Co2NiAl4 (Cm)

The starting structure is that of Al (Fm-3m), with 1/7 of the Al replaced by Ni and 2/7 of the Al replaced by Co in one ordered arrangement.

Method
Structure relaxed by r2SCAN in the program VASP. Also run on that structure: LDA (GPAW). Relaxed separately: PBEsol (VASP).

Computing times, on virtual CPUs of a shared Intel Xeon server
Method | k-points | One run
r2SCAN (VASP) | 14×14×6 | not given
r2SCAN (GPAW) | 14×14×6 | 21 min on 8 CPUs
PBEsol (VASP) | 14×14×6 | not given
LDA (GPAW) | 14×14×6 | 9.3 min on 8 CPUs
r2SCAN+rVV10 (VASP) | 14×14×6 | not given
One run is the wall time to compute the 7-atom cell from scratch, at fixed geometry with those k-points, plus any analysis of its bands, orbitals and charges, which differs between methods.

r2SCAN tends to overstate a metal's moments. The density of states is a broadened average over interpolated bands, and can be 20% or more from the value at the Fermi level itself. Bulk Co2NiAl4 was computed with parallel spins. At its relaxed geometry under PBEsol, one antiparallel start ends within 15 meV per magnetic atom, so the true order is left open. That test may not hold for r2SCAN, which finds much larger moments.

Structure
data_Co2NiAl4
_symmetry_space_group_name_H-M 'Cm'
_symmetry_Int_Tables_number 8
_cell_length_a 8.966
_cell_length_b 3.022
_cell_length_c 6.333
_cell_angle_alpha 90
_cell_angle_beta 95.15
_cell_angle_gamma 90
loop_
_atom_site_label
_atom_site_fract_x
_atom_site_fract_y
_atom_site_fract_z
Al1 0.7002 0 0.1532
Al2 0.4353 0 0.3
Al3 0.5644 0 0.6991
Al4 0.299 0 0.8483
Co1 0.0003 0 0.9974
Co2 0.1432 0 0.4275
Ni1 0.8577 0 0.5746

Properties
Formation energy (eV/atom): r2SCAN gives −0.449, PBEsol gives −0.463
Spin moment per atom (μB): r2SCAN gives 0.21, PBEsol gives 0.09, LDA gives 0.03
Volume per atom (Å³): r2SCAN gives 12.21, PBEsol gives 12.14
Density of states at E_F (states/eV per atom): r2SCAN gives 0.37, PBEsol gives 0.49, LDA gives 0.59

It has no band gap in r2SCAN, and the states at the Fermi level are mainly Co d and Ni d. The machine-learned potential SevenNet-0 has no result, as it relaxes the parent to another structure. The force field EAM has no result, as it relaxes the parent to another structure.